Relaxed structures: In2GaAlN4

One point defect at a time was put into In2GaAlN4: Ga vacancy; Al-on-Ga antisite. The perfect cell has 32 atoms. Its lattice was held, and the atoms relaxed.

In2GaAlN4 (P3m1), relaxed in PBE (VASP):
{"group": "P3m1", "cell": {"a": 3.367, "c": 11.063}, "sites": [["Al", "1c", "2/3", "1/3", 0.0027], ["Ga", "1c", "2/3", "1/3", 0.5023], ["In", "1a", 0, 0, 0.249], ["In", "1a", 0, 0, 0.7544], ["N", "1a", 0, 0, 0.4474], ["N", "1a", 0, 0, 0.9538], ["N", "1c", "2/3", "1/3", 0.1722], ["N", "1c", "2/3", "1/3", 0.6781]]}

A neutral Ga vacancy in In2GaAlN4 (P3m1), 32-atom cell, spin-polarized, relaxed in PBE (VASP):
{"group": "P3m1", "cell": {"a": 6.734, "c": 11.063}, "sites": [["Al", "1a", 0, 0, 0.0002], ["Al", "3d", 0.5004, 0.0007, 0.0026], ["Ga", "3d", 0.5013, 0.0025, 0.5025], ["In", "1c", "2/3", "1/3", 0.2487], ["In", "1c", "2/3", "1/3", 0.7556], ["In", "3d", 0.1669, 0.3338, 0.2478], ["In", "3d", 0.1713, 0.3427, 0.7545], ["N", "1a", 0, 0, 0.1711], ["N", "1a", 0, 0, 0.71], ["N", "1c", "2/3", "1/3", 0.4475], ["N", "1c", "2/3", "1/3", 0.9532], ["N", "3d", 0.1677, 0.3354, 0.9546], ["N", "3d", 0.1889, 0.3777, 0.4402], ["N", "3d", 0.5008, 0.0016, 0.1707], ["N", "3d", 0.5015, 0.003, 0.6775]]}

A neutral Al-on-Ga antisite in In2GaAlN4 (P3m1), 32-atom cell, relaxed in PBE (VASP):
{"group": "P3m1", "cell": {"a": 6.734, "c": 11.063}, "sites": [["Al", "1a", 0, 0, 0.0026], ["Al", "1a", 0, 0, 0.5024], ["Al", "3d", 0.0004, 0.5002, 0.0026], ["Ga", "3d", 0.5001, 0.0002, 0.5023], ["In", "1c", "2/3", "1/3", 0.2486], ["In", "1c", "2/3", "1/3", 0.7546], ["In", "3d", 0.1657, 0.3315, 0.7534], ["In", "3d", 0.1663, 0.3327, 0.2502], ["N", "1a", 0, 0, 0.1721], ["N", "1a", 0, 0, 0.6729], ["N", "1c", "2/3", "1/3", 0.4471], ["N", "1c", "2/3", "1/3", 0.9542], ["N", "3d", 0, 0.5, 0.6781], ["N", "3d", 0.001, 0.5005, 0.1726], ["N", "3d", 0.1625, 0.3249, 0.4493], ["N", "3d", 0.1665, 0.333, 0.9533]]}
